Relaxed structures: Mo3B2

The amount of Ge in Mo3B2 was varied, by putting it in place of one Mo atom (6-fold site) in cells of 40, 20 and 10 atoms. In each cell the atoms and the lattice relaxed.

Mo3B2 (P4/mbm), relaxed in WC (Quantum ESPRESSO):
{"group": "P4/mbm", "cell": {"a": 5.991, "c": 3.13}, "sites": [["B", "4g", 0.1131, 0.3869, 0], ["Mo", "2a", 0, 0, 0], ["Mo", "4h", 0.1726, 0.6726, 0.5]]}

Mo3B2 (P4/mbm), relaxed in HSE03 (our DFT code):
{"group": "P4/mbm", "cell": {"a": 5.982, "c": 3.133}, "sites": [["B", "4g", 0.1126, 0.3874, 0], ["Mo", "2a", 0, 0, 0], ["Mo", "4h", 0.173, 0.673, 0.5]]}

Ge substituting for Mo (6-fold site) in Mo3B2 (P4/mbm), 4.17% Ge, relaxed in r2SCAN (our DFT code):
{"group": "Imm2", "cell": {"a": 8.433, "b": 12.612, "c": 8.573}, "sites": [["B", "4d", 0, 0.1273, 0.114], ["B", "4d", 0, 0.1291, 0.896], ["B", "4d", 0, 0.3743, 0.8861], ["B", "4d", 0, 0.375, 0.1101], ["B", "8e", 0.1103, 0.1253, 0.4967], ["B", "8e", 0.1122, 0.3763, 0.4971], ["Ge", "2a", 0, 0, 0.7177], ["Mo", "2a", 0, 0, 0.3258], ["Mo", "2b", 0, 0.5, 0.3239], ["Mo", "2b", 0, 0.5, 0.669], ["Mo", "4c", 0.171, 0.5, 0.9957], ["Mo", "4c", 0.1748, 0, 0.0088], ["Mo", "4d", 0, 0.2527, 0.3238], ["Mo", "4d", 0, 0.2551, 0.6681], ["Mo", "8e", 0.1748, 0.2504, 0.9994], ["Mo", "8e", 0.2434, 0.1224, 0.7456], ["Mo", "8e", 0.2494, 0.1266, 0.2508]]}

Ge substituting for Mo (6-fold site) in Mo3B2 (P4/mbm), 4.17% Ge, relaxed in PBEsol (our DFT code):
{"group": "Imm2", "cell": {"a": 8.398, "b": 12.536, "c": 8.524}, "sites": [["B", "4d", 0, 0.125, 0.8883], ["B", "4d", 0, 0.1259, 0.114], ["B", "4d", 0, 0.3722, 0.1059], ["B", "4d", 0, 0.3728, 0.8852], ["B", "8e", 0.1118, 0.3741, 0.5027], ["B", "8e", 0.1131, 0.1237, 0.5024], ["Ge", "2b", 0, 0.5, 0.3004], ["Mo", "2a", 0, 0, 0.3307], ["Mo", "2a", 0, 0, 0.6758], ["Mo", "2b", 0, 0.5, 0.673], ["Mo", "4c", 0.1703, 0, 0.0039], ["Mo", "4c", 0.1739, 0.5, 0.9919], ["Mo", "4d", 0, 0.2447, 0.3308], ["Mo", "4d", 0, 0.2473, 0.6751], ["Mo", "8e", 0.1742, 0.2499, 0.0002], ["Mo", "8e", 0.2433, 0.3779, 0.2534], ["Mo", "8e", 0.2493, 0.3735, 0.7487]]}

Ge substituting for Mo (6-fold site) in Mo3B2 (P4/mbm), 4.17% Ge, relaxed in r2SCAN+SOC (our DFT code):
{"group": "Imm2", "cell": {"a": 8.433, "b": 12.614, "c": 8.573}, "sites": [["B", "4d", 0, 0.1273, 0.114], ["B", "4d", 0, 0.1291, 0.896], ["B", "4d", 0, 0.3743, 0.8861], ["B", "4d", 0, 0.375, 0.11], ["B", "8e", 0.1102, 0.1253, 0.4967], ["B", "8e", 0.1122, 0.3763, 0.4971], ["Ge", "2a", 0, 0, 0.7182], ["Mo", "2a", 0, 0, 0.3259], ["Mo", "2b", 0, 0.5, 0.3239], ["Mo", "2b", 0, 0.5, 0.669], ["Mo", "4c", 0.1709, 0.5, 0.9957], ["Mo", "4c", 0.1748, 0, 0.0089], ["Mo", "4d", 0, 0.2527, 0.3238], ["Mo", "4d", 0, 0.2551, 0.668], ["Mo", "8e", 0.1748, 0.2504, 0.9993], ["Mo", "8e", 0.2434, 0.1224, 0.7456], ["Mo", "8e", 0.2494, 0.1266, 0.2508]]}

Ge substituting for Mo (6-fold site) in Mo3B2 (P4/mbm), 4.17% Ge, relaxed in HSE06 (our DFT code):
{"group": "Imm2", "cell": {"a": 8.399, "b": 12.559, "c": 8.513}, "sites": [["B", "4d", 0, 0.1272, 0.1142], ["B", "4d", 0, 0.1287, 0.895], ["B", "4d", 0, 0.3743, 0.8858], ["B", "4d", 0, 0.375, 0.1105], ["B", "8e", 0.1113, 0.1255, 0.4974], ["B", "8e", 0.1126, 0.3763, 0.4974], ["Ge", "2a", 0, 0, 0.7094], ["Mo", "2a", 0, 0, 0.3275], ["Mo", "2b", 0, 0.5, 0.3237], ["Mo", "2b", 0, 0.5, 0.6689], ["Mo", "4c", 0.1702, 0.5, 0.9957], ["Mo", "4c", 0.1748, 0, 0.0093], ["Mo", "4d", 0, 0.2523, 0.324], ["Mo", "4d", 0, 0.255, 0.6695], ["Mo", "8e", 0.1745, 0.2503, 0.9994], ["Mo", "8e", 0.2436, 0.1227, 0.7456], ["Mo", "8e", 0.2491, 0.1264, 0.2508]]}

Ge substituting for Mo (6-fold site) in Mo3B2 (P4/mbm), 4.17% Ge, relaxed in HSE03 (our DFT code):
{"group": "Imm2", "cell": {"a": 8.402, "b": 12.565, "c": 8.52}, "sites": [["B", "4d", 0, 0.1272, 0.1142], ["B", "4d", 0, 0.1286, 0.8951], ["B", "4d", 0, 0.3743, 0.886], ["B", "4d", 0, 0.375, 0.1105], ["B", "8e", 0.1112, 0.1255, 0.4973], ["B", "8e", 0.1125, 0.3762, 0.4974], ["Ge", "2a", 0, 0, 0.7086], ["Mo", "2a", 0, 0, 0.3271], ["Mo", "2b", 0, 0.5, 0.3237], ["Mo", "2b", 0, 0.5, 0.6691], ["Mo", "4c", 0.1704, 0.5, 0.9958], ["Mo", "4c", 0.1747, 0, 0.009], ["Mo", "4d", 0, 0.2524, 0.324], ["Mo", "4d", 0, 0.255, 0.6695], ["Mo", "8e", 0.1745, 0.2503, 0.9995], ["Mo", "8e", 0.2436, 0.1227, 0.7458], ["Mo", "8e", 0.2492, 0.1265, 0.2508]]}

Ge substituting for Mo (6-fold site) in Mo3B2 (P4/mbm), 8.33% Ge, relaxed in r2SCAN (our DFT code):
{"group": "Imm2", "cell": {"a": 6.315, "b": 8.356, "c": 8.683}, "sites": [["B", "4c", 0.2423, 0, 0.3961], ["B", "4c", 0.2471, 0, 0.6113], ["B", "8e", 0.2492, 0.3904, 0.4932], ["Ge", "2b", 0, 0.5, 0.7236], ["Mo", "2a", 0, 0, 0.1559], ["Mo", "2a", 0, 0, 0.8181], ["Mo", "2b", 0, 0.5, 0.3232], ["Mo", "4d", 0, 0.1766, 0.4959], ["Mo", "4d", 0, 0.3238, 0.0061], ["Mo", "8e", 0.2451, 0.2556, 0.7468]]}

Ge substituting for Mo (6-fold site) in Mo3B2 (P4/mbm), 8.33% Ge, relaxed in PBEsol (our DFT code):
{"group": "Imm2", "cell": {"a": 6.286, "b": 8.325, "c": 8.6}, "sites": [["B", "4c", 0.2453, 0, 0.3943], ["B", "4c", 0.2466, 0, 0.6128], ["B", "8e", 0.2499, 0.3888, 0.4947], ["Ge", "2b", 0, 0.5, 0.7039], ["Mo", "2a", 0, 0, 0.1612], ["Mo", "2a", 0, 0, 0.8209], ["Mo", "2b", 0, 0.5, 0.3243], ["Mo", "4d", 0, 0.175, 0.4959], ["Mo", "4d", 0, 0.3248, 0.0063], ["Mo", "8e", 0.2438, 0.2555, 0.7481]]}

Ge substituting for Mo (6-fold site) in Mo3B2 (P4/mbm), 8.33% Ge, relaxed in r2SCAN+SOC (our DFT code):
{"group": "Imm2", "cell": {"a": 6.315, "b": 8.356, "c": 8.683}, "sites": [["B", "4c", 0.2423, 0, 0.8961], ["B", "4c", 0.2471, 0, 0.1113], ["B", "8e", 0.2492, 0.3904, 0.9932], ["Ge", "2b", 0, 0.5, 0.2237], ["Mo", "2a", 0, 0, 0.3181], ["Mo", "2a", 0, 0, 0.6559], ["Mo", "2b", 0, 0.5, 0.8232], ["Mo", "4d", 0, 0.1766, 0.9959], ["Mo", "4d", 0, 0.3238, 0.5061], ["Mo", "8e", 0.2451, 0.2556, 0.2468]]}

Ge substituting for Mo (6-fold site) in Mo3B2 (P4/mbm), 8.33% Ge, relaxed in HSE06 (our DFT code):
{"group": "Imm2", "cell": {"a": 6.285, "b": 8.324, "c": 8.617}, "sites": [["B", "4c", 0.2431, 0, 0.8952], ["B", "4c", 0.2467, 0, 0.1116], ["B", "8e", 0.2495, 0.3897, 0.9944], ["Ge", "2b", 0, 0.5, 0.2156], ["Mo", "2a", 0, 0, 0.3187], ["Mo", "2a", 0, 0, 0.6575], ["Mo", "2b", 0, 0.5, 0.8242], ["Mo", "4d", 0, 0.1764, 0.9954], ["Mo", "4d", 0, 0.3241, 0.506], ["Mo", "8e", 0.2457, 0.255, 0.2474]]}

Ge substituting for Mo (6-fold site) in Mo3B2 (P4/mbm), 8.33% Ge, relaxed in HSE03 (our DFT code):
{"group": "Imm2", "cell": {"a": 6.29, "b": 8.328, "c": 8.62}, "sites": [["B", "4c", 0.2432, 0.5, 0.6047], ["B", "4c", 0.2467, 0.5, 0.3883], ["B", "8e", 0.2496, 0.1102, 0.5057], ["Ge", "2a", 0, 0, 0.2854], ["Mo", "2a", 0, 0, 0.6759], ["Mo", "2b", 0, 0.5, 0.1811], ["Mo", "2b", 0, 0.5, 0.842], ["Mo", "4d", 0, 0.1759, 0.994], ["Mo", "4d", 0, 0.3237, 0.5044], ["Mo", "8e", 0.2455, 0.2449, 0.2525]]}

Ge substituting for Mo (6-fold site) in Mo3B2 (P4/mbm), 16.7% Ge, relaxed in r2SCAN (our DFT code):
10
Lattice="0 0 3.1904 6.0017 0.3968 0 0.3968 6.0017 0" pbc="T T T"
B 3.814 1.012 0
B 0.688 2.148 0
Mo 3.034 3.462 0
B 5.347 3.888 0
B 2.922 5.724 0
Mo 0.66 5.837 0
Mo 2.117 1.299 1.595
Mo 5.046 2.244 1.595
Ge 1.063 3.865 1.595
Mo 4.498 5.316 1.595

Ge substituting for Mo (6-fold site) in Mo3B2 (P4/mbm), 16.7% Ge, relaxed in PBEsol (our DFT code):
10
Lattice="0 0 3.1702 5.9749 0.3707 0 0.3707 5.9749 0" pbc="T T T"
B 3.79 0.988 0
B 0.686 2.146 0
Mo 3.015 3.415 0
B 5.319 3.859 0
B 2.873 5.675 0
Mo 0.613 5.817 0
Mo 2.099 1.274 1.585
Mo 5.017 2.215 1.585
Ge 1.067 3.869 1.585
Mo 4.447 5.272 1.585

Ge substituting for Mo (6-fold site) in Mo3B2 (P4/mbm), 16.7% Ge, relaxed in WC (Quantum ESPRESSO):
10
Lattice="0 0 3.1745 5.9849 0.384 0 0.384 5.9849 0" pbc="T T T"
B 3.798 0.997 0
B 0.682 2.147 0
Mo 3.028 3.434 0
B 5.331 3.867 0
B 2.897 5.697 0
Mo 0.634 5.829 0
Mo 2.104 1.286 1.587
Mo 5.024 2.224 1.587
Ge 1.075 3.876 1.587
Mo 4.471 5.289 1.587

Ge substituting for Mo (6-fold site) in Mo3B2 (P4/mbm), 16.7% Ge, relaxed in r2SCAN+SOC (our DFT code):
10
Lattice="0 0 3.1909 6.0013 0.3961 0 0.3961 6.0013 0" pbc="T T T"
B 3.814 1.011 0
B 0.689 2.148 0
Mo 3.033 3.461 0
B 5.347 3.888 0
B 2.921 5.723 0
Mo 0.659 5.836 0
Mo 2.116 1.298 1.595
Mo 5.046 2.243 1.595
Ge 1.063 3.865 1.595
Mo 4.497 5.315 1.595

Ge substituting for Mo (6-fold site) in Mo3B2 (P4/mbm), 16.7% Ge, relaxed in HSE06 (our DFT code):
10
Lattice="0 0 3.1878 5.9595 0.3837 0 0.3837 5.9595 0" pbc="T T T"
B 3.785 0.997 0
B 0.692 2.131 0
Mo 3.003 3.414 0
B 5.303 3.864 0
B 2.881 5.669 0
Mo 0.626 5.791 0
Mo 2.098 1.276 1.594
Mo 5.018 2.23 1.594
Ge 1.075 3.863 1.594
Mo 4.447 5.269 1.594

Ge substituting for Mo (6-fold site) in Mo3B2 (P4/mbm), 16.7% Ge, relaxed in HSE03 (our DFT code):
10
Lattice="0 0 3.1885 5.9643 0.3841 0 0.3841 5.9643 0" pbc="T T T"
B 3.787 0.997 0
B 0.69 2.134 0
Mo 3.008 3.417 0
B 5.308 3.864 0
B 2.885 5.675 0
Mo 0.627 5.798 0
Mo 2.099 1.278 1.594
Mo 5.02 2.23 1.594
Ge 1.075 3.865 1.594
Mo 4.452 5.274 1.594
